Computed properties of VSn2S4Se2 (P-3m1)

VSn2S4Se2 was modelled from HfZr2S4Se2 (P-3m1; itself made from ZrS2 by substitution) by replacing Zr by Sn, then replacing Hf by V.

Method
r2SCAN+D3(BJ): meta-GGA DFT (VASP), gave the structure
rev-vdW-DF2: plane-wave DFT (VASP), relaxed for itself

Computing times, on virtual CPUs of a shared Intel Xeon server
Method | k-points | One run
r2SCAN+D3(BJ) (VASP) | 10×10×2 | not given
r2SCAN+D3(BJ) (GPAW) | 10×10×2 | 3 min on 8 CPUs
rev-vdW-DF2 (VASP) | 10×10×2 | not given
TM (VASP) | 10×10×2 | not given
HSE06+D3(BJ) (VASP) | 10×10×2 | not given
One run is the wall time to compute the 9-atom cell from scratch, at fixed geometry with those k-points, plus any analysis of its bands, orbitals and charges, which differs between methods. HSE06+D3(BJ) (VASP) takes its exact exchange from every second k-point along each axis.

A machine-learned potential finds that this structure, once disturbed, distorts and gains at least 13 meV per atom. r2SCAN+D3(BJ) tends to overstate a metal's moments. The formation energy's elemental references include the S8 molecule. The density of states is a broadened average over interpolated bands, and can be 20% or more from the value at the Fermi level itself. The spins were started parallel, and another order may lie lower.

Structure
The crystal is trigonal (P-3m1). Its primitive cell in fractional coordinates:
a, b, c = 3.633, 3.633, 17.484 Å; α, β, γ = 90°, 90°, 120°
S 0.6667 0.3333 0.9289
S 0.3333 0.6667 0.7687
S 0.6667 0.3333 0.2313
S 0.3333 0.6667 0.0711
Se 0.6667 0.3333 0.5908
Se 0.3333 0.6667 0.4092
Sn 0 0 0.6843
Sn 0 0 0.3157
V 0 0 0

Properties
Property | Method and value
Formation energy (eV/atom) | r2SCAN+D3(BJ) gives −0.608, rev-vdW-DF2 gives −0.519
Spin moment per atom (μB) | r2SCAN+D3(BJ) gives 0.11, rev-vdW-DF2 gives 0.12
Volume per atom (Å³) | r2SCAN+D3(BJ) gives 22.20, rev-vdW-DF2 gives 22.14
Density of states at E_F (states/eV per atom) | r2SCAN+D3(BJ) gives 0.35, rev-vdW-DF2 gives 0.45

It has no band gap in r2SCAN+D3(BJ), and the states at the Fermi level are mainly V d.